Relaxed structures: TaWMo2

In TaWMo2, every Ta atom was replaced by Nb or Ru. Each began in the structure of TaWMo2, and the atoms and the lattice relaxed within its symmetry.

TaWMo2 (Fm-3m), relaxed in r2SCAN (our DFT code):
{"group": "Fm-3m", "cell": {"a": 6.371}, "sites": [["Mo", "8c", 0.25, 0.25, 0.25], ["Ta", "4b", 0, 0, 0.5], ["W", "4a", 0, 0, 0]]}

RuWMo2 (Fm-3m), held on the lattice of TaWMo2, relaxed in PBEsol (our DFT code):
{"group": "Fm-3m", "cell": {"a": 6.334}, "sites": [["Mo", "8c", 0.25, 0.25, 0.25], ["Ru", "4b", 0, 0, 0.5], ["W", "4a", 0, 0, 0]]}

RuWMo2 (Fm-3m), held on the lattice of TaWMo2, relaxed in PBE (Quantum ESPRESSO):
{"group": "Fm-3m", "cell": {"a": 6.396}, "sites": [["Mo", "8c", 0.25, 0.25, 0.25], ["Ru", "4b", 0, 0, 0.5], ["W", "4a", 0, 0, 0]]}

RuWMo2 (Fm-3m), held on the lattice of TaWMo2, relaxed in r2SCAN (our DFT code):
{"group": "Fm-3m", "cell": {"a": 6.371}, "sites": [["Mo", "8c", 0.25, 0.25, 0.25], ["Ru", "4b", 0, 0, 0.5], ["W", "4a", 0, 0, 0]]}
